Relaxed structures: SnZnSeTe

One point defect at a time was put into SnZnSeTe: Zn vacancy; Se vacancy; Te-on-Sn antisite. The perfect cell has 28 atoms. Its lattice was held, and the atoms relaxed.

SnZnSeTe (R3m), relaxed in PBE+D3(BJ) (VASP):
{"group": "R3m", "cell": {"a": 4.185, "c": 23.607}, "sites": [["Se", "3a", 0, 0, 0.8321], ["Sn", "3a", 0, 0, 0.108], ["Te", "3a", 0, 0, 0.6241], ["Zn", "3a", 0, 0, 0.9934]]}

A neutral Zn vacancy in SnZnSeTe (R3m), 28-atom cell, relaxed in PBE+D3(BJ) (VASP):
{"group": "R3", "cell": {"a": 11.072, "c": 23.607}, "sites": [["Se", "3a", 0, 0, 0.4498], ["Se", "9b", 0.0486, 0.7979, 0.1208], ["Se", "9b", 0.1364, 0.4293, 0.453], ["Sn", "3a", 0, 0, 0.235], ["Sn", "9b", 0.0409, 0.8022, 0.8428], ["Sn", "9b", 0.1489, 0.4283, 0.1745], ["Te", "3a", 0, 0, 0.663], ["Te", "9b", 0.0446, 0.8255, 0.3178], ["Te", "9b", 0.143, 0.4259, 0.6626], ["Zn", "9b", 0.0494, 0.8107, 0.9581], ["Zn", "9b", 0.1447, 0.4297, 0.2891]]}

A neutral Se vacancy in SnZnSeTe (R3m), 28-atom cell, relaxed in PBE+D3(BJ) (VASP):
{"group": "R3", "cell": {"a": 11.072, "c": 23.607}, "sites": [["Se", "9b", 0.0538, 0.8127, 0.8372], ["Se", "9b", 0.1384, 0.4168, 0.1695], ["Sn", "3a", 0, 0, 0.8937], ["Sn", "9b", 0.0514, 0.8114, 0.5563], ["Sn", "9b", 0.1607, 0.4508, 0.8915], ["Te", "3a", 0, 0, 0.3856], ["Te", "9b", 0.0466, 0.8074, 0.0419], ["Te", "9b", 0.1446, 0.4264, 0.3721], ["Zn", "3a", 0, 0, 0.0082], ["Zn", "9b", 0.0518, 0.8124, 0.6703], ["Zn", "9b", 0.149, 0.4338, 0.0082]]}

A neutral Te-on-Sn antisite in SnZnSeTe (R3m), 28-atom cell, relaxed in PBE+D3(BJ) (VASP):
{"group": "R3", "cell": {"a": 11.072, "c": 23.607}, "sites": [["Se", "3a", 0, 0, 0.4556], ["Se", "9b", 0.0553, 0.7785, 0.1209], ["Se", "9b", 0.1409, 0.428, 0.457], ["Sn", "9b", 0.0423, 0.8129, 0.8502], ["Sn", "9b", 0.1445, 0.437, 0.1832], ["Te", "3a", 0, 0, 0.1365], ["Te", "3a", 0, 0, 0.6695], ["Te", "9b", 0.0431, 0.8254, 0.3148], ["Te", "9b", 0.1432, 0.4271, 0.6697], ["Zn", "3a", 0, 0, 0.2538], ["Zn", "9b", 0.0481, 0.8112, 0.9658], ["Zn", "9b", 0.1445, 0.4296, 0.2986]]}
